Crystal record: Ir4CuZnGa2 (P4/mmm)

This crystal was modelled from Rh4CuZnGa2 (P4/mmm) by replacing Rh by Ir.

VASP relaxed the cell in r2SCAN, with PBE PAW potentials (Cu, Zn, Ga_d, Ir), a 500 eV cutoff, Gaussian smearing of 0.1 eV. That geometry also served for the hybrid HSE06 (VASP). A copy was also relaxed with PBEsol (GPAW) and the machine-learned potential PET-MAD-S 1.6.

Computing times, on virtual CPUs of a shared Intel Xeon server
Method | k-points | One run
r2SCAN (VASP) | 9×9×6 | not given
r2SCAN (GPAW) | 9×9×6 | 98 s on 8 CPUs
PBEsol (GPAW) | 9×9×6 | 2.7 min on 2 CPUs
rMS-RPBEl (VASP) | 9×9×6 | not given
HSE06 (VASP) | 8×8×6 | not given
PET-MAD-S 1.6 | n/a | under 1 s on 1 CPU
One run is the wall time to compute the 8-atom cell from scratch, at fixed geometry with those k-points, plus any analysis of its bands, orbitals and charges, which differs between methods. HSE06 (VASP) takes its exact exchange from every second k-point along each axis.

HSE06 tends to make a metal's bands too wide and its moments too large, so a GGA is often nearer to measurement. The density of states is a broadened average over interpolated bands, and can be 20% or more from the value at the Fermi level itself.

The crystal is tetragonal (P4/mmm). Its primitive cell in POSCAR format:
Ir4CuZnGa2
1.0
4.2469 0 0
0 4.2469 0
0 0 5.9981
Cu Zn Ga Ir
1 1 2 4
Direct
0 0 0
0.5 0.5 0.5
0 0 0.5
0.5 0.5 0
0 0.5 0.2481
0 0.5 0.7519
0.5 0 0.2481
0.5 0 0.7519

Method | Formation energy (eV/atom) | Volume per atom (Å³) | Bulk modulus (GPa) | Density of states at E_F (states/eV per atom)
r2SCAN | −0.297 | 13.52 | n/a | 0.55
HSE06 | n/a | n/a | n/a | 0.26
PBEsol | −0.228 | 13.41 | n/a | 0.63
PET-MAD-S 1.6 | −0.289 | 13.43 | 231 | n/a

It has no band gap in r2SCAN, and the states at the Fermi level are mainly Ir d. It has none in HSE06 either.

At 0 K, PET-MAD-S 1.6 finds no imaginary vibration in a supercell of 64 atoms.